ScAuSnS3 (Cmcm)

ScAuSnS3 was built from YAuSnS3 (Cmcm) by replacing Y by Sc.

Method
VASP relaxed the cell in r2SCAN, with PBE PAW potentials (S, Sc_sv, Sn_d, Au), a 500 eV cutoff, Gaussian smearing of 0.02 eV. That geometry also served for the hybrid HSE06 (VASP). A copy was also relaxed with PBEsol (VASP) and the machine-learned potential PET-OMat-S.

Computing times, on virtual CPUs of a shared Intel Xeon server
Method | k-points | One run
r2SCAN (VASP) | 7×7×3 | 4.1 min on 8 CPUs
PBEsol (VASP) | 7×7×3 | 1.9 min on 8 CPUs
HSE06 (VASP) | 4×4×2 | 34 min on 16 CPUs
PET-OMat-S | n/a | under 1 s on 1 CPU
One run is the wall time to compute the 12-atom cell from scratch, at fixed geometry with those k-points, plus any analysis of its bands, orbitals and charges, which differs between methods.

The formation energy's elemental references include the S8 molecule.

Properties
Property | Method and value
Band gap (eV) | r2SCAN gives 0.67, HSE06 gives 1.03, PBEsol gives 0.29
Formation energy (eV/atom) | r2SCAN gives −1.093, PBEsol gives −0.976, PET-OMat-S gives −0.953
Volume per atom (Å³) | r2SCAN gives 22.44, PBEsol gives 21.61, PET-OMat-S gives 23.03
Bulk modulus (GPa) | PET-OMat-S gives 46
Harmonic-mean electron mass (m_e) | r2SCAN gives 0.345
Harmonic-mean hole mass (m_e) | r2SCAN gives 0.36

In r2SCAN the gap is indirect; the valence edge is mainly S p and Au d.

Stability
At 0 K, PET-OMat-S finds no imaginary vibration in a supercell of 48 atoms.

Structure
The crystal is orthorhombic (Cmcm). Its primitive cell in POSCAR format:
ScAuSnS3
1.0
6.2078 3.7853 0
-7.2701 -0.108 0
0 0 10.0281
S Sc Sn Au
6 2 2 2
Direct
0.9486 0.0514 0.25
0.0514 0.9486 0.75
0.6251 0.3749 0.0218
0.3749 0.6251 0.9782
0.3749 0.6251 0.5218
0.6251 0.3749 0.4782
0 0 0
0 0 0.5
0.3157 0.6843 0.25
0.6843 0.3157 0.75
0.6575 0.3425 0.25
0.3425 0.6575 0.75

Sc has 6 S at 2.61 Å.